Relaxed structures: GaAlAsSb

Biaxial strain was applied to GaAlAsSb in the (0001) plane. Positive strain is tensile. Indices refer to the conventional cell of the ordered crystal (P3m1). The atoms and the rest of the lattice relaxed, so that the only stress is the imposed one.

GaAlAsSb (P3m1), -2% biaxial strain in the (0001) plane, relaxed in LDA (Quantum ESPRESSO):
{"group": "P3m1", "cell": {"a": 4.034, "c": 6.851}, "sites": [["Al", "1a", 0, 0, 0.4858], ["As", "1c", "2/3", "1/3", 0.3736], ["Ga", "1c", "2/3", "1/3", 0.019], ["Sb", "1a", 0, 0, 0.8713]]}

GaAlAsSb (P3m1), -1% biaxial strain in the (0001) plane, relaxed in LDA (Quantum ESPRESSO):
{"group": "P3m1", "cell": {"a": 4.075, "c": 6.82}, "sites": [["Al", "1a", 0, 0, 0.4848], ["As", "1c", "2/3", "1/3", 0.3747], ["Ga", "1c", "2/3", "1/3", 0.0177], ["Sb", "1a", 0, 0, 0.8726]]}

GaAlAsSb (P3m1), +1% biaxial strain in the (0001) plane, relaxed in LDA (Quantum ESPRESSO):
{"group": "P3m1", "cell": {"a": 4.157, "c": 6.76}, "sites": [["Al", "1a", 0, 0, 0.483], ["As", "1c", "2/3", "1/3", 0.3767], ["Ga", "1c", "2/3", "1/3", 0.0152], ["Sb", "1a", 0, 0, 0.8749]]}

GaAlAsSb (P3m1), +2% biaxial strain in the (0001) plane, relaxed in LDA (Quantum ESPRESSO):
{"group": "P3m1", "cell": {"a": 4.198, "c": 6.732}, "sites": [["Al", "1a", 0, 0, 0.4821], ["As", "1c", "2/3", "1/3", 0.3778], ["Ga", "1c", "2/3", "1/3", 0.014], ["Sb", "1a", 0, 0, 0.8759]]}

GaAlAsSb (P3m1), +2% biaxial strain in the (0001) plane, other dimensions held, relaxed in LDA (Quantum ESPRESSO):
{"group": "P3m1", "cell": {"a": 4.198, "c": 6.789}, "sites": [["Al", "1a", 0, 0, 0.4829], ["As", "1c", "2/3", "1/3", 0.3768], ["Ga", "1c", "2/3", "1/3", 0.0145], ["Sb", "1a", 0, 0, 0.8756]]}
